Tetragonal SrBi2TiO6 from first principles

This crystal was derived from SrAl2TiO6 (P4/mmm; itself made from LaAlO3 by substitution) by replacing Al by Bi.

How was it computed?
Our DFT code relaxed the cell in r2SCAN, with our DFT code's soft PAW datasets, plane waves to 500 eV, Gaussian smearing of 0.1 eV. That geometry also served for LDA (VASP). A copy was also relaxed with PBEsol (our DFT code).

Computing times, on virtual CPUs of a shared Intel Xeon (Granite Rapids) server
Method | k-points | One run
r2SCAN (our DFT code) | 8×8×4 | 1.7 min on 2 CPUs
PBEsol (our DFT code) | 8×8×4 | 55 s on 1 CPU
LDA (VASP) | 8×8×4 | not given
r2SCAN (our DFT code, second run) | 8×8×4 | 2.6 min on 2 CPUs
HSE06 (our DFT code) | 5×5×2 | 78 s on 8 CPUs
One run is the wall time to compute the 10-atom cell from scratch, at fixed geometry with those k-points, plus any analysis of its bands, orbitals and charges, which differs between methods.

A machine-learned potential finds that this structure, once disturbed, distorts and gains at least 955 meV per atom. The density of states is a broadened average over interpolated bands, and can be 20% or more from the value at the Fermi level itself. Bulk SrBi2TiO6 was computed with parallel spins. At its relaxed geometry under PBEsol, the lower of two antiparallel starts ends within 15 meV per magnetic atom, so the true order is left open.

Where are the atoms?
The crystal is tetragonal (P4/mmm). Its primitive cell in extended XYZ format, in Å:
10
Lattice="4.2927 0 0 0 4.2927 0 0 0 8.5769" pbc="T T T"
O 2.146 0 6.511
O 0 2.146 6.511
O 0 0 0
O 2.146 0 2.066
O 0 2.146 2.066
O 0 0 4.288
Bi 0 0 6.468
Bi 0 0 2.109
Ti 2.146 2.146 0
Sr 2.146 2.146 4.288

What does the calculation predict?
Method | Formation energy (eV/atom) | Spin moment per atom (μB) | Volume per atom (Å³) | Density of states at E_F (states/eV per atom)
r2SCAN | −1.304 | 0.20 | 15.80 | 0.14
PBEsol | −1.140 | 0.20 | 15.75 | 0.36
LDA | n/a | 0.19 | n/a | 0.84

It has no band gap in r2SCAN. The machine-learned potential MACE-MPA-0 has no result, as it relaxes the crystal to another structure.